Orthorhombic FeNiGeO4 from first principles

The starting structure is that of MnFeSiO4 (Pnma), with Mn replaced by Ni, and Si replaced by Ge.

Method
VASP relaxed the atoms and the lattice in PBE+U, with PBE PAW potentials (O, Fe_pv, Ni_pv, Ge_d), a 520 eV cutoff, Gaussian smearing of 0.05 eV, U = 5.3 eV on Fe d, U = 6.2 eV on Ni d and 2×4×5 k-points along the computed cell's own vectors. r2SCAN was run once at that geometry, with no U, from the same starting spins. The spins are collinear and spin–orbit coupling is left out, so no moment has an orbital part. An atom's moment is the part within a sphere round it, so the atoms' moments needn't add up to the cell's. In a test, such moments on V to Ni lay typically 0.2 to 0.4 μB from measured ordered moments. In a test, a search of spin orders like the one below ended with antiparallel spins for three in four known antiferromagnets, and with parallel ones for seven in eight ferromagnets.

Computing times, on virtual CPUs of a shared Intel Xeon server
Method | k-points | Work | Runs | Total CPU time
PBE+U (VASP) | 2×4×5 | 1 cell of 28 atoms, relaxed | 7 | 24 h
r2SCAN (VASP) | 2×4×5 | 1 cell of 28 atoms, fixed geometry | 1 | 1.8 h
A total includes any relaxation, mostly from another method's geometry, and further runs for band edges, spin states, other properties or references, whose cells and meshes can differ.

The PBE+U formation energy is against the pure elements, each relaxed by the same method but with no U on Fe or Ni. It includes the fitted corrections of Wang et al. (2021) that the Materials Project uses: −0.687 eV for each O, −2.256 eV for each Fe and −2.541 eV for each Ni. In a test on known compounds, such values lay typically 0.05 eV per atom from measured enthalpies, and over 0.18 in one case of ten. It doesn't show whether the crystal is stable against other compounds.

Results
Net spin moment of the 28-atom cell: PBE+U gives 0.00 μB, r2SCAN gives 0.00 μB
Formation energy: PBE+U gives −1.743 eV/atom
Volume: PBE+U gives 11.55 Å³ per atom

In PBE+U the state given has antiparallel spins that cancel, and a gap at the computed k-points. Its spins started with sizes of 5 μB on Fe and 3 μB on Ni. The crystal was first relaxed from a start with parallel spins, and two other patterns of signs were then tried at that geometry. The lower lay 15 meV per atom of Fe or Ni below the first state, so it was relaxed in its turn and is the one given. The first had parallel spins, with a net moment of 24.00 μB for this cell. An order that wasn't tried may lie lower. The relaxation kept the symmetry of the atoms and their starting spins. Any distortions of under 0.02 Å were then averaged out.

Structure
The crystal is orthorhombic (Pnma). Its 28-atom cell in fractional coordinates:
a, b, c = 10.619, 6.157, 4.948 Å; α, β, γ = 90°, 90°, 90°
O 0.3383 0.9784 0.7666
O 0.8383 0.5216 0.7334
O 0.6617 0.4784 0.2334
O 0.1617 0.0216 0.2666
O 0.6617 0.0216 0.2334
O 0.1617 0.4784 0.2666
O 0.3383 0.5216 0.7666
O 0.8383 0.9784 0.7334
O 0.0591 0.75 0.7365
O 0.5591 0.75 0.7635
O 0.9409 0.25 0.2635
O 0.4409 0.25 0.2365
O 0.411 0.75 0.2882
O 0.911 0.75 0.2118
O 0.589 0.25 0.7118
O 0.089 0.25 0.7882
Fe 0.2243 0.75 0.4886
Fe 0.7243 0.75 0.0114
Fe 0.7757 0.25 0.5114
Fe 0.2757 0.25 0.9886
Ni 0.5 0 0.5
Ni 0 0.5 0
Ni 0.5 0.5 0.5
Ni 0 0 0
Ge 0.4082 0.75 0.933
Ge 0.9082 0.75 0.567
Ge 0.5918 0.25 0.067
Ge 0.0918 0.25 0.433

Spin moments in μB, in the same order of atoms:
PBE+U: 0.03 −0.03 0.03 −0.03 0.03 −0.03 0.03 −0.03 −0.04 0.04 −0.04 0.04 0.06 −0.06 0.06 −0.06 3.75 −3.75 3.75 −3.75 1.78 −1.78 1.78 −1.78 0.00 0.00 0.00 0.00
r2SCAN: 0.03 −0.03 0.03 −0.03 0.03 −0.03 0.03 −0.03 −0.06 0.06 −0.06 0.06 0.10 −0.10 0.10 −0.10 3.64 −3.64 3.64 −3.64 1.66 −1.66 1.66 −1.66 0.00 0.00 0.00 0.00